Relaxed structures: AlNbO4

Films of AlNbO4 with (010) faces were cut to different thicknesses. Each has the bulk's composition, and bare surfaces. Indices refer to the conventional cell of the ordered crystal (Pbcn). The in-plane lattice was held at the bulk's, and all atoms relaxed.

AlNbO4 (Pbcn), relaxed in r2SCAN+D3(BJ):
{"group": "Pbcn", "cell": {"a": 4.468, "b": 11.271, "c": 4.748}, "sites": [["Al", "4c", 0, 0.4338, 0.25], ["Nb", "4c", 0, 0.1668, 0.25], ["O", "8d", 0.227, 0.3131, 0.081], ["O", "8d", 0.2324, 0.443, 0.577]]}

The (010) surface of AlNbO4 (Pbcn), 5.6 Å film, relaxed in r2SCAN+D3(BJ):
12
Lattice="4.7469 0 0 0 4.4693 0 0 0 17.2329" pbc="T T F"
O 4.614 1.052 6.413
O 2.507 3.417 6.413
Al 1.187 0 7.07
Nb 3.56 2.235 7.415
O 2.067 1.174 8.03
O 0.306 3.296 8.03
O 4.441 1.174 9.203
O 2.68 3.296 9.203
Nb 1.187 2.235 9.818
Al 3.56 0 10.163
O 2.24 1.052 10.82
O 0.133 3.417 10.82

The (010) surface of AlNbO4 (Pbcn), 11.3 Å film, relaxed in r2SCAN+D3(BJ):
24
Lattice="4.7469 0 0 0 4.4693 0 0 0 22.8791" pbc="T T F"
O 0.09 1.271 6.401
O 2.283 3.198 6.401
Al 1.187 0 7.104
Nb 3.56 2.235 7.37
O 2.478 0.788 8.005
O 4.642 3.681 8.005
O 4.705 1.426 9.225
O 2.415 3.043 9.225
Al 3.56 0 9.431
Nb 1.187 2.235 10.441
O 2.529 0.791 10.752
O 4.591 3.678 10.752
O 0.156 1.443 12.127
O 2.218 3.026 12.127
Nb 3.56 0 12.438
Al 1.187 2.235 13.448
O 2.332 0.808 13.654
O 0.042 3.661 13.654
O 0.105 1.447 14.874
O 2.269 3.023 14.874
Nb 1.187 0 15.509
Al 3.56 2.235 15.776
O 2.464 0.964 16.478
O 4.657 3.506 16.478

The (010) surface of AlNbO4 (Pbcn), 16.9 Å film, relaxed in r2SCAN+D3(BJ):
36
Lattice="4.7469 0 0 0 4.4693 0 0 0 28.5253" pbc="T T F"
O 0.091 1.27 6.407
O 2.282 3.199 6.407
Al 1.187 0 7.116
Nb 3.56 2.235 7.372
O 2.482 0.79 8.009
O 4.638 3.679 8.009
O 4.728 1.414 9.232
O 2.393 3.055 9.232
Al 3.56 0 9.421
Nb 1.187 2.235 10.471
O 2.596 0.849 10.751
O 4.524 3.62 10.751
O 0.341 1.273 12.142
O 2.032 3.196 12.142
Nb 3.56 0 12.398
Al 1.187 2.235 13.504
O 2.736 1.189 13.635
O 4.384 3.281 13.635
O 0.363 1.189 14.89
O 2.011 3.281 14.89
Al 3.56 2.235 15.021
Nb 1.187 0 16.127
O 2.714 1.273 16.383
O 4.406 3.196 16.383
O 0.223 0.849 17.774
O 2.15 3.62 17.774
Nb 3.56 2.235 18.054
Al 1.187 0 19.104
O 2.354 1.414 19.293
O 0.019 3.055 19.293
O 0.109 0.79 20.516
O 2.265 3.679 20.516
Nb 1.187 2.235 21.153
Al 3.56 0 21.41
O 2.465 1.27 22.118
O 4.656 3.199 22.118
